Relaxed structures: Sr2Mn2SnO8

Films of Sr2Mn2SnO8 with (110) faces were cut to different thicknesses. Each has the bulk's composition, and bare surfaces. Indices refer to the conventional cell of the ordered crystal (C2/m). The in-plane lattice was held at the bulk's, and all atoms relaxed.

Sr2Mn2SnO8 (C2/m), spin-polarized, relaxed in PBEsol:
{"group": "C2/m", "cell": {"a": 11.623, "b": 5.882, "c": 5.318, "beta": 109.76}, "sites": [["Mn", "4g", 0, 0.2608, 0], ["O", "4i", 0.0938, 0, 0.9135], ["O", "4i", 0.095, 0.5, 0.9545], ["O", "8j", 0.0983, 0.2343, 0.3658], ["Sn", "2c", 0, 0, 0.5], ["Sr", "4i", 0.2231, 0.5, 0.6806]]}

Sr2Mn2SnO8 (C2/m), spin-polarized, relaxed in r2SCAN:
{"group": "C2/m", "cell": {"a": 11.717, "b": 5.906, "c": 5.317, "beta": 109.77}, "sites": [["Mn", "4g", 0, 0.2612, 0], ["O", "4i", 0.0935, 0, 0.912], ["O", "4i", 0.0947, 0.5, 0.9553], ["O", "8j", 0.0971, 0.2329, 0.367], ["Sn", "2c", 0, 0, 0.5], ["Sr", "4i", 0.223, 0.5, 0.68]]}

The (110) surface of Sr2Mn2SnO8 (C2/m), 5.2 Å film, spin-polarized, relaxed in HSE06:
13
Lattice="5.3004 -0.013 0 -1.9732 6.2511 0 0 0 17.1968" pbc="T T F"
O 2.761 5.855 6.759
O 1.818 3.316 6.875
Sr 2.605 0.835 7.021
Mn 3.201 4.388 7.459
O 4.149 2.539 8.037
O -0.364 5.086 7.971
Sn 0.684 3.442 8.598
O 1.732 1.799 9.226
O 2.519 4.332 9.159
Mn 3.467 2.483 9.738
Sr -1.237 6.05 10.175
O -0.451 3.568 10.321
O 3.907 1.016 10.438

The (110) surface of Sr2Mn2SnO8 (C2/m), 5.2 Å film, spin-polarized, relaxed in PBEsol:
13
Lattice="5.3184 0 0 -1.9647 6.21 0 0 0 17.1968" pbc="T T F"
O 2.775 5.859 6.798
O 1.845 3.306 6.865
Sr 2.626 0.854 7.037
Mn 3.227 4.373 7.469
O 4.154 2.554 8.018
O -0.361 5.081 7.969
Sn 0.695 3.424 8.598
O 1.75 1.767 9.228
O 2.553 4.293 9.178
Mn 3.481 2.474 9.728
Sr -1.237 5.994 10.16
O -0.456 3.542 10.331
O 3.933 0.988 10.399

The (110) surface of Sr2Mn2SnO8 (C2/m), 5.2 Å film, spin-polarized, relaxed in r2SCAN:
13
Lattice="5.3169 -0.0072 0 -1.9725 6.2569 0 0 0 17.1968" pbc="T T F"
O 2.778 5.897 6.795
O 1.829 3.34 6.867
Sr 2.608 0.844 7.016
Mn 3.222 4.403 7.468
O 4.159 2.561 8.021
O -0.356 5.099 7.979
Sn 0.69 3.447 8.598
O 1.735 1.796 9.217
O 2.537 4.327 9.176
Mn 3.475 2.484 9.729
Sr -1.229 6.051 10.181
O -0.449 3.555 10.329
O 3.918 0.991 10.401

The (110) surface of Sr2Mn2SnO8 (C2/m), 10.4 Å film, spin-polarized, relaxed in HSE06:
26
Lattice="5.3004 -0.013 0 -1.9732 6.2511 0 0 0 22.3777" pbc="T T F"
O 1.845 3.311 6.838
O 2.747 5.861 6.813
Sr 2.671 0.894 7.031
Mn 3.214 4.377 7.46
O -0.351 5.091 7.858
O 4.138 2.543 8.133
Sn 0.649 3.442 8.507
O 1.775 1.875 9.218
O 2.495 4.351 9.158
Mn 3.352 2.692 9.941
Sr -1.321 6.195 10.041
O -0.395 3.733 10.271
O 3.946 1.125 10.7
O 2.729 2.944 11.677
O 1.77 0.349 12.107
Sr 0.723 4.138 12.337
Mn 3.323 1.377 12.436
O -0.401 2.207 13.16
O 2.206 5.969 13.219
Sn 0.725 0.64 13.87
O 2.537 1.526 14.245
O -0.248 5.243 14.52
Mn 1.488 5.944 14.917
Sr 4.004 3.176 15.346
O 4.83 0.759 15.54
O 1.955 4.459 15.565

The (110) surface of Sr2Mn2SnO8 (C2/m), 10.4 Å film, spin-polarized, relaxed in PBEsol:
26
Lattice="5.3184 0 0 -1.9647 6.21 0 0 0 22.3777" pbc="T T F"
O 1.868 3.319 6.837
O 2.762 5.882 6.853
Sr 2.68 0.927 7.052
Mn 3.231 4.383 7.484
O -0.353 5.099 7.861
O 4.142 2.554 8.136
Sn 0.653 3.438 8.514
O 1.792 1.858 9.226
O 2.513 4.34 9.183
Mn 3.365 2.694 9.948
Sr -1.319 6.156 10.042
O -0.399 3.726 10.29
O 3.966 1.116 10.694
O 2.741 2.946 11.683
O 1.788 0.336 12.088
Sr 0.743 4.116 12.336
Mn 3.343 1.368 12.43
O -0.403 2.203 13.152
O 2.23 5.931 13.195
Sn 0.736 0.624 13.864
O 2.566 1.508 14.242
O -0.223 5.173 14.517
Mn 1.512 5.888 14.894
Sr 4.027 3.135 15.326
O 4.839 0.743 15.541
O 1.981 4.389 15.525

The (110) surface of Sr2Mn2SnO8 (C2/m), 10.4 Å film, spin-polarized, relaxed in r2SCAN:
26
Lattice="5.3169 -0.0072 0 -1.9725 6.2569 0 0 0 22.3777" pbc="T T F"
O 1.857 3.334 6.829
O 2.763 5.906 6.852
Sr 2.671 0.906 7.024
Mn 3.233 4.394 7.468
O -0.343 5.103 7.856
O 4.15 2.557 8.124
Sn 0.656 3.448 8.507
O 1.782 1.874 9.215
O 2.503 4.359 9.169
Mn 3.365 2.699 9.941
Sr -1.325 6.197 10.036
O -0.391 3.737 10.276
O 3.958 1.119 10.695
O 2.742 2.962 11.683
O 1.774 0.352 12.102
Sr 0.735 4.148 12.342
Mn 3.335 1.382 12.436
O -0.399 2.215 13.163
O 2.224 5.979 13.209
Sn 0.727 0.641 13.87
O 2.55 1.525 14.254
O -0.246 5.243 14.522
Mn 1.495 5.944 14.909
Sr 4.029 3.175 15.353
O 4.843 0.747 15.549
O 1.964 4.432 15.526

The (110) surface of Sr2Mn2SnO8 (C2/m), 15.5 Å film, spin-polarized, relaxed in HSE06:
39
Lattice="5.3004 -0.013 0 -1.9732 6.2511 0 0 0 27.5585" pbc="T T F"
O 1.855 3.306 6.827
O 2.757 5.858 6.811
Sr 2.683 0.89 7.019
Mn 3.224 4.369 7.45
O -0.34 5.083 7.841
O 4.148 2.536 8.125
Sn 0.658 3.437 8.499
O 2.504 4.345 9.149
O 1.787 1.87 9.203
Mn 3.362 2.688 9.936
Sr -1.317 6.194 10.009
O -0.387 3.732 10.262
O 3.952 1.113 10.692
O 2.731 2.934 11.668
O 1.781 0.349 12.068
Sr 0.761 4.195 12.319
Mn 3.343 1.365 12.427
O -0.395 2.232 13.076
O 2.198 5.98 13.296
Sn 0.691 0.64 13.779
O 2.51 1.538 14.263
O -0.197 5.299 14.482
Mn 1.366 6.153 15.132
Sr 3.948 3.323 15.239
O 4.901 0.918 15.49
O 1.978 4.584 15.891
O 2.73 0.154 16.866
O -0.205 3.799 17.296
Sr 0.725 1.337 17.549
Mn 1.347 4.83 17.623
O 2.204 3.173 18.41
O 2.922 5.648 18.356
Sn -1.25 4.094 19.059
O 0.56 4.982 19.433
O -0.252 2.447 19.717
Mn 1.485 3.149 20.108
Sr 3.999 0.377 20.539
O 1.952 1.66 20.747
O 2.853 4.212 20.732

The (110) surface of Sr2Mn2SnO8 (C2/m), 15.5 Å film, spin-polarized, relaxed in PBEsol:
39
Lattice="5.3184 0 0 -1.9647 6.21 0 0 0 27.5585" pbc="T T F"
O 1.874 3.317 6.836
O 2.767 5.884 6.867
Sr 2.685 0.926 7.051
Mn 3.235 4.378 7.485
O -0.346 5.093 7.852
O 4.148 2.548 8.141
Sn 0.657 3.435 8.517
O 1.799 1.856 9.22
O 2.516 4.336 9.184
Mn 3.37 2.693 9.953
Sr -1.322 6.16 10.019
O -0.396 3.73 10.292
O 3.966 1.11 10.7
O 2.737 2.941 11.683
O 1.793 0.348 12.057
Sr 0.775 4.183 12.327
Mn 3.355 1.367 12.433
O -0.404 2.24 13.075
O 2.216 5.945 13.293
Sn 0.695 0.638 13.779
O 2.527 1.541 14.265
O -0.172 5.246 14.483
Mn 1.388 6.119 15.125
Sr 3.967 3.302 15.231
O 4.914 0.927 15.502
O 2.006 4.545 15.875
O 2.741 0.165 16.858
O -0.179 3.756 17.267
Sr 0.746 1.326 17.539
Mn 1.373 4.793 17.606
O 2.944 5.63 18.338
O 2.227 3.15 18.375
Sn -1.233 4.051 19.041
O 0.595 4.938 19.418
O -0.229 2.393 19.706
Mn 1.508 3.107 20.074
Sr 4.022 0.35 20.508
O 1.976 1.602 20.692
O 2.869 4.168 20.722

The (110) surface of Sr2Mn2SnO8 (C2/m), 15.5 Å film, spin-polarized, relaxed in r2SCAN:
39
Lattice="5.3169 -0.0072 0 -1.9725 6.2569 0 0 0 27.5585" pbc="T T F"
O 1.861 3.334 6.818
O 2.766 5.908 6.852
Sr 2.675 0.906 7.013
Mn 3.236 4.39 7.459
O -0.338 5.098 7.84
O 4.155 2.552 8.116
Sn 0.659 3.446 8.499
O 1.788 1.872 9.198
O 2.506 4.355 9.16
Mn 3.369 2.697 9.935
Sr -1.324 6.2 10.004
O -0.389 3.739 10.267
O 3.958 1.109 10.684
O 2.738 2.95 11.673
O 1.784 0.352 12.062
Sr 0.769 4.207 12.322
Mn 3.353 1.37 12.425
O -0.395 2.238 13.072
O 2.215 5.986 13.291
Sn 0.694 0.641 13.779
O 2.516 1.546 14.267
O -0.191 5.302 14.487
Mn 1.378 6.162 15.134
Sr 3.963 3.325 15.237
O 4.92 0.924 15.496
O 1.993 4.582 15.886
O 2.746 0.167 16.875
O -0.196 3.801 17.292
Sr 0.739 1.34 17.555
Mn 1.363 4.836 17.624
O 2.225 3.178 18.398
O 2.944 5.661 18.36
Sn -1.244 4.094 19.059
O 0.576 4.98 19.443
O -0.247 2.442 19.718
Mn 1.496 3.142 20.1
Sr 4.029 0.369 20.546
O 1.965 1.625 20.707
O 2.87 4.199 20.741
